Computed properties of YSc3In2N6 (P2/m)

The starting structure is that of ScN (Fm-3m), with 1/3 of the Sc replaced by In and 1/6 of the Sc replaced by Y in one ordered arrangement.

HSE06: hybrid DFT (our DFT code), gave the structure
r2SCAN: meta-GGA DFT (our DFT code), relaxed for itself

Computing times, on virtual CPUs of a shared AMD EPYC server
Method | k-points | One run
HSE06 (our DFT code) | 5×8×3 | 92 s on 2 CPUs
HSE06 (VASP) | 3×5×2 | not given
r2SCAN (our DFT code) | 5×8×3 | 42 s on 1 CPU
r2SCAN+SOC (our DFT code) | 5×8×3 | 88 s on 1 CPU
HISS (our DFT code) | 3×4×2 | 43 s on 1 CPU
One run is the wall time to compute the 12-atom cell from scratch, at fixed geometry with those k-points, plus any analysis of its bands, orbitals and charges, which differs between methods. Semilocal runs correct the energies, forces and stresses of HSE06 (VASP) for a coarse k-mesh, and a single run's time leaves them out.

For the thermal conductivity, force constants were fitted to randomly displaced supercells, with k-meshes of their own, for the phonons' Boltzmann equation with three-phonon, four-phonon and isotope scattering. The crystal is perfect, ordered and at its 0 K volume, and conduction and scattering by electrons are left out. With r2SCAN or PBEsol, half of about 90 measured crystals came within a fifth and nine in ten within a factor of 2, not counting the softest and most anharmonic, for which no value is given. Heat that tunnels between modes is added, by Wigner's formula. A random alloy can conduct several times less than an ordered one, and tens of times less if its masses differ widely.

The crystal is monoclinic (P2/m). Its primitive cell in POSCAR format:
YSc3In2N6
1.0
5.6728 0 -0.0091
0 3.2609 0
-0.0128 0 7.9442
N Sc Y In
6 3 1 2
Direct
0.5 0 0
0.315 0.5 0.3289
0.1532 0 0.6646
0 0.5 0
0.8468 0 0.3354
0.685 0.5 0.6711
0.8375 0 0.8356
0.1625 0 0.1644
0 0.5 0.5
0.5 0 0.5
0.6684 0.5 0.1662
0.3316 0.5 0.8338

Method | Band gap (eV) | Formation energy (eV/atom) | Volume per atom (Å³) | Mean lattice thermal conductivity at 300 K (W/(m K))
HSE06 | 1.91 | −1.217 | 12.25 | n/a
r2SCAN | 1.25 | −1.354 | 12.35 | 9.26

In HSE06 the gap is direct; the valence edge is mainly N p; the conduction edge is mainly Sc d and Y d. The hybrid HISS in our DFT code disagrees on the band gap, giving 2.51 eV. Local-orbital PBEsol in the program CP2K disagrees on the band gap, giving 0.76 eV.

At 0 K, PBEsol in our DFT code finds no imaginary vibration at the zone centre.